Crystal record: W4GeSi7 (Pmm2)

The starting structure is that of WSi2 (I4/mmm), with 1/8 of the Si replaced by Ge in one ordered arrangement.

How was it computed?
Structure relaxed by r2SCAN in our DFT code. Relaxed separately: PBEsol (our DFT code).

Computing times, on virtual CPUs of a shared AMD EPYC server
Method | k-points | One run
r2SCAN (our DFT code) | 10×5×4 | 88 s on 1 CPU
PBEsol (our DFT code) | 10×5×4 | 58 s on 1 CPU
SCAN (VASP) | 10×5×4 | not given
HSE06 (our DFT code) | 10×5×4 | 2.1 min on 4 CPUs
HISS (our DFT code) | 10×5×4 | 2.5 min on 4 CPUs
One run is the wall time to compute the 12-atom cell from scratch, at fixed geometry with those k-points, plus any analysis of its bands, orbitals and charges, which differs between methods.

The resistivity is only the part that phonons cause in a perfect, ordered crystal, by the Boltzmann equation with harmonic phonons and no thermal expansion. In tests, half of 74 compounds measured 1.1 to 2 times r2SCAN's value, or 1.2 to 2.1 times PBEsol's, in part from their defects. A quarter measured more, carbides often several times as much, and a few about a third less than was computed. Spin-orbit coupling is left out, and can matter with W: in tests with Ta, W, Re, Ir and Pt, leaving it out put the resistivity 4 to 36% low. The mean over directions is the inverse of the mean conductivity, and is near a polycrystal's value.

Where are the atoms?
data_W4GeSi7
_symmetry_space_group_name_H-M 'Pmm2'
_symmetry_Int_Tables_number 25
_cell_length_a 3.226
_cell_length_b 6.455
_cell_length_c 7.847
_cell_angle_alpha 90
_cell_angle_beta 90
_cell_angle_gamma 90
loop_
_atom_site_label
_atom_site_fract_x
_atom_site_fract_y
_atom_site_fract_z
Si1 0 0 0.6662
Si2 0 0 0.337
Si3 0.5 0.2448 0.1618
Si4 0.5 0.2504 0.8344
Si5 0 0.5 0.6671
Ge1 0 0.5 0.3343
W1 0 0 0
W2 0.5 0.2466 0.5027
W3 0 0.5 0.9974

What is known of its stability?
At 0 K, r2SCAN finds no imaginary vibration in a supercell of 192 atoms.

What does the calculation predict?
Method | Formation energy (eV/atom) | Volume per atom (Å³) | Resistivity from phonons at 300 K (mean over directions), in μΩ cm | Bulk modulus (GPa)
r2SCAN | −0.247 | 13.62 | 11.9 | n/a
PBEsol | −0.388 | 13.55 | 12.7 | 227

It has no band gap in r2SCAN, and the states at the Fermi level are mainly W d. It has none in HSE06 or HISS either.